Relaxed structures: NbNi3

Films of NbNi3 with (100) faces were cut to different thicknesses. Each has the bulk's composition, and bare surfaces. The in-plane lattice was held at the bulk's, and all atoms relaxed.

NbNi3 (Pmmn), relaxed in LDA (SIESTA):
{"group": "Pmmn", "origin": 2, "cell": {"a": 4.16, "b": 5.002, "c": 4.453}, "sites": [["Nb", "2b", 0.25, 0.75, 0.3477], ["Ni", "2a", 0.25, 0.25, 0.3175], ["Ni", "4e", 0.25, 0.5008, 0.8408]]}

The (100) surface of NbNi3 (Pmmn), 4.2 Å film, relaxed in r2SCAN (VASP):
8
Lattice="5.0625 0 0 0 4.5112 0 0 0 15.097" pbc="T T F"
Ni 1.204 0.748 6.54
Ni 3.858 0.748 6.54
Ni 0 3 6.504
Nb 2.531 2.917 6.588
Nb 0 1.594 8.509
Ni 2.531 1.511 8.593
Ni 1.327 3.764 8.557
Ni 3.736 3.764 8.557

The (100) surface of NbNi3 (Pmmn), 4.2 Å film, relaxed in LDA (SIESTA):
8
Lattice="5.0025 0 0 0 4.4531 0 0 0 15.097" pbc="T T F"
Ni 0 2.967 6.531
Ni 1.196 0.743 6.555
Ni 3.806 0.743 6.555
Nb 2.501 2.89 6.592
Nb 0 1.563 8.505
Ni 1.305 3.71 8.542
Ni 3.697 3.71 8.542
Ni 2.501 1.486 8.566

The (100) surface of NbNi3 (Pmmn), 6.3 Å film, relaxed in r2SCAN (VASP):
12
Lattice="5.0625 0 0 0 4.5112 0 0 0 17.194" pbc="T T F"
Ni 1.21 0.748 6.548
Ni 3.852 0.748 6.548
Ni 0 3.021 6.512
Nb 2.531 2.963 6.565
Ni 2.531 1.457 8.597
Nb 0 1.565 8.597
Ni 1.276 3.759 8.597
Ni 3.787 3.759 8.597
Ni 1.21 0.748 10.646
Ni 3.852 0.748 10.646
Nb 2.531 2.963 10.629
Ni 0 3.021 10.682

The (100) surface of NbNi3 (Pmmn), 6.3 Å film, relaxed in LDA (SIESTA):
12
Lattice="5.0025 0 0 0 4.4531 0 0 0 17.194" pbc="T T F"
Ni 0 2.979 6.549
Ni 1.2 0.74 6.581
Ni 3.803 0.74 6.581
Nb 2.501 2.929 6.586
Ni 2.501 1.441 8.597
Nb 0 1.537 8.597
Ni 1.259 3.709 8.597
Ni 3.744 3.709 8.597
Ni 1.2 0.74 10.613
Ni 3.803 0.74 10.613
Nb 2.501 2.929 10.608
Ni 0 2.979 10.645

The (100) surface of NbNi3 (Pmmn), 8.4 Å film, relaxed in r2SCAN (VASP):
16
Lattice="5.0625 0 0 0 4.5112 0 0 0 19.291" pbc="T T F"
Ni 1.21 0.736 6.537
Ni 3.852 0.736 6.537
Ni 0 3.016 6.508
Nb 2.531 2.93 6.555
Ni 2.531 1.449 8.578
Nb 0 1.574 8.586
Ni 1.272 3.781 8.593
Ni 3.79 3.781 8.593
Ni 1.259 0.73 10.699
Ni 3.804 0.73 10.699
Nb 2.531 2.937 10.705
Ni 0 3.062 10.713
Nb 0 1.581 12.736
Ni 2.531 1.495 12.783
Ni 1.321 3.775 12.754
Ni 3.741 3.775 12.754

The (100) surface of NbNi3 (Pmmn), 8.4 Å film, relaxed in LDA (SIESTA):
16
Lattice="5.0025 0 0 0 4.4531 0 0 0 19.291" pbc="T T F"
Ni 1.199 0.728 6.586
Ni 3.804 0.728 6.586
Nb 2.501 2.899 6.591
Ni 0 2.973 6.559
Ni 2.501 1.434 8.595
Nb 0 1.545 8.599
Ni 1.256 3.729 8.61
Ni 3.746 3.729 8.61
Ni 1.245 0.724 10.681
Ni 3.757 0.724 10.681
Nb 2.501 2.908 10.692
Ni 0 3.019 10.696
Ni 2.501 1.48 12.732
Nb 0 1.554 12.7
Ni 1.302 3.725 12.705
Ni 3.7 3.725 12.705
